Crystal record: Rh2CoSi4 (Pnma)

The starting structure is that of Rh3Si4 (Pnma), with the Rh on one of its sites replaced by Co.

VASP relaxed the atoms and the lattice in PBE, with PBE PAW potentials (Si, Co, Rh_pv), a 520 eV cutoff, Gaussian smearing of 0.1 eV and 2×8×5 k-points along the computed cell's own vectors. The spins are collinear and spin–orbit coupling is left out, so no moment has an orbital part. An atom's moment is the part within a sphere round it, so the atoms' moments needn't add up to the cell's.

Computing times, on virtual CPUs of a shared Intel Xeon server
Method | k-points | Work | Runs | Total CPU time
PBE (VASP) | 2×8×5 | 1 cell of 28 atoms, relaxed | 5 | 5.8 h
A total includes any relaxation, mostly from another method's geometry, and further runs for band edges, spin states, other properties or references, whose cells and meshes can differ.

The PBE formation energy is against the pure elements, each relaxed by the same method, and has no fitted corrections. In a test on known compounds, such values lay typically 0.05 eV per atom from measured enthalpies, and over 0.18 in one case of ten. It doesn't show whether the crystal is stable against other compounds.

The crystal is orthorhombic, Pnma (No. 62), with a = 18.601 Å, b = 3.585 Å, c = 5.745 Å. These and the sites are of the conventional cell, and the computed one has 28 atoms.

Element | Site | Position | Spin moment in PBE (μB)
Si | 4c | 0.1462, 1/4, 0.3739 | 0.00
Si | 4c | 0.2322, 3/4, 0.2113 | 0.00
Si | 4c | 0.4049, 1/4, 0.4400 | 0.00
Si | 4c | 0.0505, 3/4, 0.4828 | 0.00
Co | 4c | 0.1777, 1/4, 0.0027 | 0.00
Rh | 4c | 0.0325, 1/4, 0.1828 | 0.00
Rh | 4c | 0.3232, 1/4, 0.1179 | 0.00

Property | Method and value
Net spin moment of the 28-atom cell | PBE gives 0.00 μB
Formation energy | PBE gives −0.623 eV/atom
Volume | PBE gives 13.68 Å³ per atom

In PBE the state given has no atom with a moment of 0.1 μB or more, and no gap or one of under 0.1 eV. Its spins started with sizes of 2.5 μB on Co. The crystal was first relaxed from a start with parallel spins, and two other patterns of signs were then tried at that geometry. Both ended with much the same moments as the first. An order that wasn't tried may lie lower. The relaxation kept the symmetry of the atoms and their starting spins. Any distortions of under 0.02 Å were then averaged out.